Computed properties of Ti2RuC (P63/mmc)

The starting structure is that of Ti2AlC (P6_3/mmc), with Al replaced by Ru.

How was it computed?
The geometry is from PBEsol (our DFT code, 420 eV cutoff) under symmetry constraints. Values from the machine-learned potential MACE-MPA-0 and r2SCAN (our DFT code) follow a separate relaxation.

Computing times, on virtual CPUs of a shared Intel Xeon (Granite Rapids) server
Method | k-points | One run
PBEsol (our DFT code) | 16×16×3 | 38 s on 1 CPU
r2SCAN (our DFT code) | 16×16×3 | 25 s on 1 CPU
MACE-MPA-0 | n/a | under 1 s on 1 CPU
One run is the wall time to compute the 8-atom cell from scratch, at fixed geometry with those k-points, plus any analysis of its bands, orbitals and charges, which differs between methods.

The density of states is a broadened average over interpolated bands, and can be 20% or more from the value at the Fermi level itself. The formation energy's elemental references include diamond-cubic C.

Where are the atoms?
{"space_group": "P63/mmc (No. 194)", "abc_angstrom": [2.957, 2.957, 12.997], "angles": [90, 90, 120], "sites": [["C", "2a", 0, 0, 0], ["Ti", "4f", 0.3333, 0.6667, 0.0939], ["Ru", "2d", 0.6667, 0.3333, 0.25]]}

What is known of its stability?
At 0 K, PBEsol finds an imaginary vibration in a supercell of 144 atoms, which may only come from too few k-points, though PBEsol in the program VASP finds no imaginary vibration at the zone centre.

What does the calculation predict?
Property | PBEsol | MACE-MPA-0 | r2SCAN
Formation energy (eV/atom) | −0.616 | −0.611 | −0.691
Volume per atom (Å³) | 12.30 | 12.67 | 12.58
Bulk modulus (GPa) | 222 | 183 | n/a
Density of states at E_F (states/eV per atom) | 0.69 | n/a | 0.69
Shear modulus (GPa) | 77 | 48 | n/a
Debye temperature from elasticity (K) | 480 | 382 | n/a
Highest phonon at Γ (cm⁻¹) | 618 | 520 | n/a

It has no band gap in PBEsol, and the states at the Fermi level are mainly Ti d and Ru d.